Computed properties of CuBi2F8 (C2/m)

This crystal was modelled from AgBi2F8 (C2/m) by replacing Ag by Cu.

GPAW relaxed the cell in PBEsol, with GPAW's PBE PAW data sets, plane waves to 600 eV, Gaussian smearing of 0.1 eV. That geometry also served for r2SCAN (VASP). A copy was also relaxed with the machine-learned potential SevenNet-l3i5.

Computing times, on virtual CPUs of a shared Intel Xeon server
Method | k-points | One run
PBEsol (GPAW) | 8×5×8 | 5.2 min on 8 CPUs
r2SCAN (VASP) | 8×5×8 | not given
MS-B86bl (VASP) | 8×5×8 | not given
SevenNet-l3i5 | n/a | under 1 s on 1 CPU
One run is the wall time to compute the 11-atom cell from scratch, at fixed geometry with those k-points, plus any analysis of its bands, orbitals and charges, which differs between methods.

The cell's proportions changed by 32% as it relaxed. A machine-learned potential finds that this structure, once disturbed, distorts and gains at least 21 meV per atom. Spin-orbit coupling is left out of the properties listed below, though the crystal holds Bi. The spins were started parallel, and another order may lie lower.

data_CuBi2F8
_symmetry_space_group_name_H-M 'C2/m'
_symmetry_Int_Tables_number 12
_cell_length_a 14.956
_cell_length_b 3.598
_cell_length_c 5.665
_cell_angle_alpha 90
_cell_angle_beta 92.02
_cell_angle_gamma 90
loop_
_atom_site_label
_atom_site_fract_x
_atom_site_fract_y
_atom_site_fract_z
F1 0.1006 0 0.4801
F2 0.8747 0 0.0352
F3 0.27 0 0.6794
F4 0.4899 0 0.2205
Cu1 0 0 0
Bi1 0.3452 0 0.329

Cu has 6 F at 1.89 to 2.20 Å; Bi has 8 F at 2.24 to 2.50 Å.

At 0 K, SevenNet-l3i5 finds it unstable, with imaginary vibration at the zone centre (down to 120i cm⁻¹).

Method | Band gap (eV) | Formation energy (eV/atom) | Spin moment per atom (μB) | Volume per atom (Å³)
PBEsol | 0.00 | −2.067 | 0.09 | 13.85
SevenNet-l3i5 | n/a | −2.146 | n/a | 15.44
r2SCAN | 0.96 | n/a | 0.09 | n/a

It has no band gap in PBEsol. Local-orbital WC in the program SIESTA has no result, as its relaxation didn't settle in 14 steps.